Relaxed structures: LaPdPtGe2

The Pd and Pt atoms of LaPdPtGe2 were arranged in different patterns on the sites that they share. All patterns used one cell of 15 atoms with 6 of these sites, and the atoms and the lattice relaxed.

LaPdPtGe2 (F222), I-4m2 order, relaxed in r2SCAN:
{"group": "F222", "cell": {"a": 6.215, "b": 6.218, "c": 10.112}, "sites": [["Ge", "8g", 0, 0, 0.3744], ["La", "4a", 0, 0, 0], ["Pd", "4d", 0.25, 0.25, 0.75], ["Pt", "4c", 0.25, 0.25, 0.25]]}

LaPdPtGe2 (F222), I-4m2 order, relaxed in PBEsol:
{"group": "F222", "cell": {"a": 6.146, "b": 6.148, "c": 10.081}, "sites": [["Ge", "8g", 0, 0, 0.3753], ["La", "4a", 0, 0, 0], ["Pd", "4c", 0.25, 0.25, 0.25], ["Pt", "4d", 0.25, 0.25, 0.75]]}

LaPdPtGe2 (F222), F222 order, unstable to distortion according to a learned potential, relaxed in PBEsol:
{"group": "F222", "cell": {"a": 6.155, "b": 10.09, "c": 18.403}, "sites": [["Ge", "8f", 0, 0.1247, 0.5], ["Ge", "16k", 0.0022, 0.1246, 0.1667], ["La", "4a", 0, 0, 0], ["La", "8g", 0, 0, 0.3334], ["Pd", "4c", 0.25, 0.25, 0.25], ["Pd", "8h", 0.25, 0.25, 0.0831], ["Pt", "4d", 0.25, 0.25, 0.75], ["Pt", "8h", 0.25, 0.25, 0.5837]]}

LaPdPtGe2 (C2), unstable to distortion according to a learned potential, relaxed in PBEsol:
{"group": "C2", "cell": {"a": 6.158, "b": 18.428, "c": 5.905, "beta": 121.41}, "sites": [["Ge", "4c", 0.1237, 0.8331, 0.2512], ["Ge", "4c", 0.1238, 0.5004, 0.2495], ["Ge", "4c", 0.1241, 0.1665, 0.2475], ["La", "2a", 0, 0.3337, 0], ["La", "2a", 0, 0.6669, 0], ["La", "2a", 0, 0.9994, 0], ["Pd", "2b", 0, 0.0835, 0.5], ["Pd", "2b", 0, 0.5839, 0.5], ["Pd", "2b", 0, 0.7492, 0.5], ["Pt", "2b", 0, 0.2498, 0.5], ["Pt", "2b", 0, 0.4162, 0.5], ["Pt", "2b", 0, 0.9174, 0.5]]}
